SrMg2Sb2O8 (R-3)

This crystal was derived from BaMg2P2O8 (R-3) by replacing Ba by Sr, then replacing P by Sb.

We optimised the atoms and lattice with plane-wave r2SCAN in our DFT code, keeping the symmetry. We then ran the hybrid HSE06 (VASP) on the result. For comparison we relaxed it with PBEsol (our DFT code).

Computing times, on virtual CPUs of a shared AMD EPYC server
Method | k-points | One run
r2SCAN (our DFT code) | 6×6×6 | 63 s on 1 CPU
PBEsol (our DFT code) | 6×6×6 | 42 s on 1 CPU
r2SCAN+D3(BJ) (our DFT code) | 6×6×6 | 29 s on 1 CPU
DD-r2SCANH (VASP) | 4×4×4 | not given
HSE06 (VASP) | 3×3×3 | not given
HSE06+BSE (VASP) | 5×5×5 | not given
One run is the wall time to compute the 13-atom cell from scratch, at fixed geometry with those k-points, plus any analysis of its bands, orbitals and charges, which differs between methods. One run of DD-r2SCANH (VASP) leaves out the run for its permittivity. Semilocal runs correct the energies, forces and stresses of HSE06 (VASP) for a coarse k-mesh, and a single run's time leaves them out. The time of a method with +BSE in its name includes its semilocal bands and screening, but not the run whose gap it borrows.

A machine-learned potential finds that this structure, once disturbed, distorts and gains at least 10 meV per atom. Spin-orbit coupling is left out of the properties listed below, though the crystal holds Sb. The HSE06 k-mesh is coarse, which can put its gap about 0.05 eV off.

Property | r2SCAN | HSE06 | PBEsol
Band gap (eV) | 2.60 | 3.66 | 1.84
Formation energy (eV/atom) | −2.135 | n/a | −1.977
Volume per atom (Å³) | 13.32 | n/a | 13.22
Bulk modulus (GPa) | n/a | n/a | 62
Harmonic-mean electron mass (m_e) | 0.385 | 0.385 | 0.339

In r2SCAN the gap is indirect; the valence edge is mainly O p; the conduction edge is mainly O p, Sb s and O s. The hybrid DD-r2SCANH in the program VASP disagrees on the band gap, giving 5.13 eV. The machine-learned potential MACE-MPA-0 disagrees on the bulk modulus, giving 40 GPa. SCAN+rVV10 in the program VASP has no result, as its relaxation didn't settle in 14 steps. Excitons were added by the Bethe-Salpeter equation (HSE06+BSE, in VASP), on r2SCAN bands moved rigidly to the gap of HSE06. In tests, such excitons' binding energies lay 10 to 90% above those of published calculations. The ions are held still. In a polar crystal their screening weakens the real binding, at times severalfold if it is well under 1 eV. The equation's k-mesh and limited bands can put its refractive index 5% off, or 10% near the absorption edge. HSE06's gap is often 1 to 3 eV too narrow in a wide-gap crystal, and about 1 eV in a thin film, which puts the excitons too low by as much, and an index up to 15% too high. In HSE06+BSE, the lowest direct exciton's binding energy is 0.82 eV, the lowest bright exciton's energy is 3.01 eV and the mean refractive index at 589 nm is 1.99. The binding energy counts from the smallest direct gap, and that exciton is bright.

At 0 K, r2SCAN finds it unstable, with imaginary vibration at the zone centre (down to 71i cm⁻¹).

data_SrMg2Sb2O8
_symmetry_space_group_name_H-M 'R-3'
_symmetry_Int_Tables_number 148
_cell_length_a 5.182
_cell_length_b 5.182
_cell_length_c 22.341
_cell_angle_alpha 90
_cell_angle_beta 90
_cell_angle_gamma 120
loop_
_atom_site_label
_atom_site_fract_x
_atom_site_fract_y
_atom_site_fract_z
O1 0 0 0.3371
O2 0.351 0.0207 0.2195
Mg1 0 0 0.1717
Sb1 0 0 0.4199
Sr1 0 0 0